Magnetic moments of Mn7Fe4CuO16 (C222)

The starting structure is that of Mn11ZnO16 (C222), with the Mn on one of its sites replaced by Fe, and Zn replaced by Cu.

VASP relaxed the atoms and the lattice in PBE+U, with PBE PAW potentials (O, Mn_pv, Fe_pv, Cu), a 520 eV cutoff, Gaussian smearing of 0.05 eV, U = 3.9 eV on Mn d, U = 5.3 eV on Fe d and 4×4×3 k-points along the computed cell's own vectors. r2SCAN was run once at that geometry, with no U, from the same starting spins. The spins are collinear and spin–orbit coupling is left out, so no moment has an orbital part. An atom's moment is the part within a sphere round it, so the atoms' moments needn't add up to the cell's. In a test, such moments on V to Ni lay typically 0.2 to 0.4 μB from measured ordered moments. In a test, a search of spin orders like the one below ended with antiparallel spins for three in four known antiferromagnets, and with parallel ones for seven in eight ferromagnets.

Computing times, on virtual CPUs of a shared server
Method | k-points | Work | Runs | Total CPU time
PBE+U (VASP) | 4×4×3 | 1 cell of 28 atoms, relaxed | 7 | 7.3 h
r2SCAN (VASP) | 4×4×3 | 1 cell of 28 atoms, fixed geometry | 1 | 1.7 h
A total includes any relaxation, mostly from another method's geometry, and further runs for band edges, spin states, other properties or references, whose cells and meshes can differ.

In a metal, r2SCAN tends to overstate moments. The PBE+U formation energy is against the pure elements, each relaxed by the same method but with no U on Mn or Fe. It includes the fitted corrections of Wang et al. (2021) that the Materials Project uses: −0.687 eV for each O, −1.668 eV for each Mn and −2.256 eV for each Fe. In a test on known compounds, such values lay typically 0.05 eV per atom from measured enthalpies, and over 0.18 in one case of ten. It doesn't show whether the crystal is stable against other compounds.

The crystal is orthorhombic, C222 (No. 21), with a = 8.435 Å, b = 8.929 Å, c = 8.498 Å. These and the sites are of the conventional cell, and the computed one has 28 atoms.

Element | Site | Position | Spin moment in PBE+U (μB) | Spin moment in r2SCAN (μB)
O | 8l | 0.1314, 0.3563, 0.3586 | 0.12 | 0.15
O | 8l | 0.1067, 0.6194, 0.1098 | −0.02 | 0.02
O | 8l | 0.1449, 0.1240, 0.1343 | 0.03 | 0.09
O | 8l | 0.1169, 0.1095, 0.6126 | 0.23 | 0.27
Mn | 8l | 0.1239, 0.3722, 0.1229 | 3.83 | 3.66
Mn | 4k | 1/4, 3/4, 0.2488 | −4.51 | −4.34
Mn | 2c | 0, 1/2, 1/2 | −4.53 | −4.36
Fe | 8l | 0.1252, 0.1221, 0.3723 | 4.28 | 4.10
Cu | 2a | 0, 0, 0 | −0.43 | −0.38

Net spin moment of the 28-atom cell: PBE+U gives 20.00 μB, r2SCAN gives 20.00 μB
Formation energy: PBE+U gives −1.839 eV/atom
Volume: PBE+U gives 11.43 Å³ per atom

In PBE+U the state given has antiparallel spins that don't cancel, and no gap or one of under 0.1 eV. Its spins started with sizes of 5 μB on Mn, 5 μB on Fe and 1 μB on Cu. The crystal was first relaxed from a start with parallel spins, and two other patterns of signs were then tried at that geometry. The lower lay 47 meV per atom of Cu, Fe or Mn below the first state, so it was relaxed in its turn and is the one given. The first had antiparallel spins that don't cancel, with a net moment of 50.00 μB for this cell. An order that wasn't tried may lie lower. The relaxation kept the symmetry of the atoms and their starting spins. Any distortions of under 0.02 Å were then averaged out.